Relaxed structures: CaBiO3

The amount of Na in CaBiO3 was varied, by putting it in place of one Ca atom (site 2 of 2) in cells of 40 and 20 atoms. In each cell the atoms and the lattice relaxed.

CaBiO3 (R3), relaxed in r2SCAN+D3(BJ) (our DFT code):
{"group": "R3", "cell": {"a": 5.864, "c": 14.72}, "sites": [["Bi", "3a", 0, 0, 0.5012], ["Bi", "3a", 0, 0, 0.7156], ["Ca", "3a", 0, 0, 0.222], ["Ca", "3a", 0, 0, 0.999], ["O", "9b", 0.068, 0.3407, 0.7815], ["O", "9b", 0.0707, 0.6799, 0.2817]]}

CaBiO3 (R3), relaxed in SCAN+rVV10 (VASP):
{"group": "R3", "cell": {"a": 5.878, "c": 14.772}, "sites": [["Bi", "3a", 0, 0, 0.5013], ["Bi", "3a", 0, 0, 0.7157], ["Ca", "3a", 0, 0, 0.2219], ["Ca", "3a", 0, 0, 0.9988], ["O", "9b", 0.067, 0.3415, 0.7814], ["O", "9b", 0.0705, 0.6799, 0.2818]]}

Na substituting for Ca (site 2 of 2) in CaBiO3 (R3), 12.5% Na, spin-polarized, relaxed in r2SCAN (our DFT code):
{"group": "R3", "cell": {"a": 11.727, "c": 14.857}, "sites": [["Bi", "3a", 0, 0, 0.2857], ["Bi", "3a", 0, 0, 0.4987], ["Bi", "9b", 0.0002, 0.5009, 0.2851], ["Bi", "9b", 0.0066, 0.5045, 0.4961], ["Ca", "3a", 0, 0, 0.9926], ["Ca", "9b", 0.0023, 0.5002, 0.7789], ["Ca", "9b", 0.1673, 0.8325, 0.3356], ["Na", "3a", 0, 0, 0.7736], ["O", "9b", 0.0292, 0.8587, 0.2214], ["O", "9b", 0.0295, 0.3605, 0.2187], ["O", "9b", 0.0343, 0.6946, 0.7197], ["O", "9b", 0.0366, 0.1992, 0.718], ["O", "9b", 0.138, 0.006, 0.386], ["O", "9b", 0.1382, 0.6714, 0.2198], ["O", "9b", 0.1633, 0.4676, 0.7164], ["O", "9b", 0.1668, 0.1408, 0.8844]]}

Na substituting for Ca (site 2 of 2) in CaBiO3 (R3), 12.5% Na, spin-polarized, relaxed in PBEsol (our DFT code):
{"group": "R3", "cell": {"a": 11.679, "c": 14.89}, "sites": [["Bi", "3a", 0, 0, 0.2859], ["Bi", "3a", 0, 0, 0.4987], ["Bi", "9b", 0.0002, 0.5006, 0.2856], ["Bi", "9b", 0.0054, 0.5034, 0.4963], ["Ca", "3a", 0, 0, 0.9924], ["Ca", "9b", 0.0021, 0.5003, 0.7785], ["Ca", "9b", 0.1671, 0.8325, 0.3347], ["Na", "3a", 0, 0, 0.7727], ["O", "9b", 0.0288, 0.8568, 0.2214], ["O", "9b", 0.0293, 0.3584, 0.2189], ["O", "9b", 0.0327, 0.6938, 0.7194], ["O", "9b", 0.0348, 0.199, 0.7177], ["O", "9b", 0.139, 0.0055, 0.3857], ["O", "9b", 0.1409, 0.6728, 0.22], ["O", "9b", 0.164, 0.4693, 0.7171], ["O", "9b", 0.1657, 0.1408, 0.8851]]}

Na substituting for Ca (site 2 of 2) in CaBiO3 (R3), 12.5% Na, spin-polarized, relaxed in r2SCAN+D3(BJ) (our DFT code):
{"group": "R3", "cell": {"a": 11.691, "c": 14.743}, "sites": [["Bi", "3a", 0, 0, 0.2857], ["Bi", "3a", 0, 0, 0.5001], ["Bi", "9b", 0.0002, 0.5007, 0.285], ["Bi", "9b", 0.0066, 0.5045, 0.4972], ["Ca", "3a", 0, 0, 0.993], ["Ca", "9b", 0.0022, 0.5001, 0.7784], ["Ca", "9b", 0.1673, 0.8323, 0.3363], ["Na", "3a", 0, 0, 0.7734], ["O", "9b", 0.0291, 0.8584, 0.221], ["O", "9b", 0.0297, 0.3602, 0.2185], ["O", "9b", 0.0343, 0.6944, 0.7195], ["O", "9b", 0.0365, 0.1987, 0.7181], ["O", "9b", 0.138, 0.6715, 0.2193], ["O", "9b", 0.1381, 0.0057, 0.3861], ["O", "9b", 0.1633, 0.4678, 0.7166], ["O", "9b", 0.1665, 0.1397, 0.8836]]}

Na substituting for Ca (site 2 of 2) in CaBiO3 (R3), 12.5% Na, spin-polarized, relaxed in SCAN+rVV10 (VASP):
{"group": "R3", "cell": {"a": 11.721, "c": 14.769}, "sites": [["Bi", "3a", 0, 0, 0.2857], ["Bi", "3a", 0, 0, 0.5001], ["Bi", "9b", 0.0006, 0.5011, 0.2847], ["Bi", "9b", 0.0068, 0.5042, 0.4972], ["Ca", "3a", 0, 0, 0.9934], ["Ca", "9b", 0.0025, 0.5007, 0.7779], ["Ca", "9b", 0.1675, 0.3352, 0.3366], ["Na", "3a", 0, 0, 0.7745], ["O", "9b", 0.029, 0.8578, 0.2212], ["O", "9b", 0.0302, 0.3601, 0.2184], ["O", "9b", 0.0342, 0.6947, 0.7195], ["O", "9b", 0.0365, 0.198, 0.7182], ["O", "9b", 0.1381, 0.0057, 0.3863], ["O", "9b", 0.1388, 0.6722, 0.219], ["O", "9b", 0.1631, 0.4675, 0.7166], ["O", "9b", 0.1661, 0.1393, 0.8834]]}

Na substituting for Ca (site 2 of 2) in CaBiO3 (R3), 25% Na, spin-polarized, relaxed in r2SCAN (our DFT code):
20
Lattice="-5.8426 0 0 2.9213 -5.0599 0 2.9213 -1.6866 9.9018" pbc="T T T"
Ca 2.921 -5.06 0.032
O -2.1 -3.023 0.768
O -4.489 -1.73 0.768
O -2.175 -0.308 0.768
Na 0 -3.373 1.623
Bi -2.921 -1.687 2.338
O -1.067 -4.918 3.292
O 1.871 -3.525 3.292
O -0.804 -1.677 3.292
Bi 2.921 -5.06 4.277
Ca 0 -3.373 4.876
O 1.338 -5.068 5.729
O -2.136 -3.684 5.729
O 0.799 -1.368 5.729
Ca -2.921 -1.687 6.585
Bi 2.921 -5.06 7.445
O -0.612 -5.105 8.193
O 1.806 -3.037 8.193
O -1.194 -1.978 8.193
Bi 0 -3.373 9.165

Na substituting for Ca (site 2 of 2) in CaBiO3 (R3), 25% Na, spin-polarized, relaxed in PBEsol (our DFT code):
20
Lattice="-5.8236 0 0 2.9118 -5.0434 0 2.9118 -1.6811 9.9372" pbc="T T T"
Ca 2.912 -5.043 0.01
O -2.103 -3.03 0.767
O -4.485 -1.708 0.767
O -2.148 -0.306 0.767
Na 0 -3.362 1.615
Bi -2.912 -1.681 2.342
O -1.04 -4.92 3.317
O 1.869 -3.484 3.317
O -0.829 -1.683 3.317
Bi 2.912 -5.043 4.299
Ca 0 -3.362 4.892
O 1.32 -5.042 5.754
O -2.115 -3.665 5.754
O 0.795 -1.379 5.754
Ca -2.912 -1.681 6.602
Bi 2.912 -5.043 7.468
O -0.621 -5.103 8.223
O 1.818 -3.03 8.223
O -1.197 -1.954 8.223
Bi 0 -3.362 9.199

Na substituting for Ca (site 2 of 2) in CaBiO3 (R3), 25% Na, spin-polarized, relaxed in r2SCAN+D3(BJ) (our DFT code):
20
Lattice="-5.8233 0 0 2.9116 -5.0431 0 2.9116 -1.681 9.832" pbc="T T T"
Ca 2.912 -5.043 0.041
O -2.085 -3.012 0.763
O -4.477 -1.731 0.763
O -2.172 -0.3 0.763
Na 0 -3.362 1.616
Bi -2.912 -1.681 2.331
O -1.063 -4.894 3.261
O 1.858 -3.516 3.261
O -0.796 -1.676 3.261
Bi 2.912 -5.043 4.245
Ca 0 -3.362 4.849
O 1.332 -5.051 5.69
O -2.128 -3.671 5.69
O 0.797 -1.365 5.69
Ca -2.912 -1.681 6.531
Bi 2.912 -5.043 7.41
O -0.606 -5.091 8.129
O 1.801 -3.023 8.129
O -1.194 -1.972 8.129
Bi 0 -3.362 9.098

Na substituting for Ca (site 2 of 2) in CaBiO3 (R3), 25% Na, spin-polarized, relaxed in SCAN+rVV10 (VASP):
20
Lattice="-5.8364 0 0 2.9182 -5.0544 0 2.9182 -1.6848 9.8575" pbc="T T T"
Ca 2.918 -5.054 0.058
O -2.082 -3.016 0.769
O -4.489 -1.744 0.769
O -2.184 -0.295 0.769
Na 0 -3.37 1.616
Bi -2.918 -1.685 2.338
O -1.064 -4.895 3.26
O 1.853 -3.528 3.26
O -0.789 -1.686 3.26
Bi 2.918 -5.054 4.251
Ca 0 -3.37 4.858
O 1.332 -5.064 5.702
O -2.134 -3.676 5.702
O 0.801 -1.369 5.702
Ca -2.918 -1.685 6.552
Bi 2.918 -5.054 7.426
O -0.615 -5.108 8.157
O 1.813 -3.033 8.157
O -1.198 -1.968 8.157
Bi 0 -3.37 9.123
